Computed properties of InLaTe2 (R3m)

This crystal was modelled from InBiTe2 (R3m) by replacing Bi by La.

r2SCAN: meta-GGA DFT (our DFT code), gave the structure
HSE06: hybrid DFT (our DFT code), relaxed for itself
PBEsol: plane-wave DFT (our DFT code), relaxed for itself

Computing times, on virtual CPUs of a shared AMD EPYC server
Method | k-points | One run
r2SCAN (our DFT code) | 9×9×9 | 88 s on 1 CPU
r2SCAN (VASP) | 9×9×9 | not given
PBEsol (our DFT code) | 9×9×9 | 54 s on 1 CPU
LAK (VASP) | 9×9×9 | not given
mTASK (VASP) | 9×9×9 | not given
RS-DDH (VASP) | 5×5×5 | not given
HSE06 (our DFT code) | 4×4×4 | 83 s on 1 CPU
RPA@r2SCAN (VASP) | n/a | not given
One run is the wall time to compute the 4-atom cell from scratch, at fixed geometry with those k-points, plus any analysis of its bands, orbitals and charges, which differs between methods. One run of RS-DDH (VASP) leaves out the run for its permittivity. Semilocal runs correct the energies, forces and stresses of HSE06 (our DFT code) for a coarse k-mesh, and a single run's time leaves them out. The RPA's time for a cell covers about twenty starts of its program, on the primitive cell and several k-meshes, which count as one run.

Spin-orbit coupling is left out of the properties listed below, though the crystal holds Te. The HSE06 k-mesh is coarse, which can put its gap about 0.05 eV off.

Trigonal, R3m (No. 160, hexagonal axes), with a = 4.628 Å, c = 24.721 Å
In 3a (0, 0, 0.1708)
Te 3a (0, 0, 0.4062), 3a (0, 0, 0.5908)
La 3a (0, 0, 0.0003)

La has 6 Te at 3.22 to 3.27 Å; In has 6 Te at 3.42 to 3.61 Å.

Band gap (eV): r2SCAN gives 0.85, HSE06 gives 0.93, PBEsol gives 0.30
Formation energy (eV/atom): r2SCAN gives −1.215, HSE06 gives −1.206, PBEsol gives −0.969
Volume per atom (Å³): r2SCAN gives 38.21, HSE06 gives 38.12, PBEsol gives 35.83
Bulk modulus (GPa): PBEsol gives 30
Harmonic-mean electron mass (m_e): r2SCAN gives 0.672, HSE06 gives 0.534, PBEsol gives 0.509
Harmonic-mean hole mass (m_e): r2SCAN gives 0.26, HSE06 gives 0.22, PBEsol gives 0.23

In r2SCAN the gap is indirect; the valence edge is mainly Te p and In s; the conduction edge is mainly La d. mTASK in the program VASP disagrees on the band gap, giving 1.55 eV. Local-orbital vdW-DF2 in the program SIESTA disagrees on the volume per atom, giving 42.81 Å³.

At 0 K, r2SCAN finds no imaginary vibration at the zone centre. The RPA's numerical error is about 5 meV per atom in a crystal with a clear gap and 15 in one without, or at times three times that, so it doesn't resolve smaller differences. In RPA@r2SCAN (VASP), at the r2SCAN geometry, this crystal's formation energy from the elements is −1.118 eV/atom.